FeIr2Pt (I-4m2)

The starting structure is a calculated one from the Alexandria database (agm003178254).

How was it computed?
Structure relaxed by PBEsol in our DFT code. Also run on that structure: the hybrid HSE06 (our DFT code) and r2SCAN (GPAW). Relaxed separately: the machine-learned potential PET-OMat-S.

Computing times, on virtual CPUs of a shared AMD EPYC server
Method | k-points | One run
PBEsol (our DFT code) | 14×14×14 | 2.2 min on 1 CPU
r2SCAN (GPAW) | 14×14×14 | not given
MS-PBEl (VASP) | 14×14×14 | not given
HSE06 (our DFT code) | 13×13×13 | 76 s on 16 CPUs
HISS (our DFT code) | 13×13×13 | 74 s on 16 CPUs
PET-OMat-S | n/a | under 1 s on 1 CPU
PBEsol+DMFT (w2dynamics) | 10×10×10 | not given
One run is the wall time to compute the 4-atom cell from scratch, at fixed geometry with those k-points, plus any analysis of its bands, orbitals and charges, which differs between methods. DMFT's k-points and times are for primitive cells, which can have fewer atoms, and one run covers its bands and all the iterations of its loop.

HSE06 tends to make a metal's bands too wide and its moments too large, so a GGA is often nearer to measurement. The density of states is a broadened average over interpolated bands, and can be 20% or more from the value at the Fermi level itself. Bulk FeIr2Pt was computed with parallel spins. At its relaxed geometry under PBEsol, the lower of two antiparallel starts ends within 15 meV per magnetic atom, so the true order is left open.

Where are the atoms?
data_FeIr2Pt
_symmetry_space_group_name_H-M 'I-4m2'
_symmetry_Int_Tables_number 119
_cell_length_a 3.802
_cell_length_b 3.802
_cell_length_c 7.58
_cell_angle_alpha 90
_cell_angle_beta 90
_cell_angle_gamma 90
loop_
_atom_site_label
_atom_site_fract_x
_atom_site_fract_y
_atom_site_fract_z
Fe1 0 0 0
Ir1 0 0 0.5
Ir2 0.5 0 0.25
Pt1 0 0.5 0.25

What does the calculation predict?
Property | Method and value
Formation energy (eV/atom) | PBEsol gives −0.035, PET-OMat-S gives −0.053
Spin moment per atom (μB) | PBEsol gives 0.76, HSE06 gives 0.99, r2SCAN gives 0.91
Volume per atom (Å³) | PBEsol gives 13.69, PET-OMat-S gives 13.81
Bulk modulus (GPa) | PBEsol gives 292, PET-OMat-S gives 177
Density of states at E_F (states/eV per atom) | PBEsol gives 1.05, HSE06 gives 0.39, r2SCAN gives 0.67
Shear modulus (GPa) | PBEsol gives 152, PET-OMat-S gives 157

It has no band gap in PBEsol, and the states at the Fermi level are mainly Ir d and Fe d. It has none in HSE06 or HISS either. Dynamical mean-field theory (PBEsol+DMFT in w2dynamics; U = 6.6 eV and J = 0.82 eV on Fe d) describes the paramagnet at 600 K. Such results depend on U and J. The paramagnet is a metal whose quasiparticles are damped, so its mass enhancement is rough. It has a mass enhancement of 2.9 and unscreened d moments of up to 2.0 μB.

What is known of its stability?
At 0 K, PBEsol finds no imaginary vibration at the zone centre.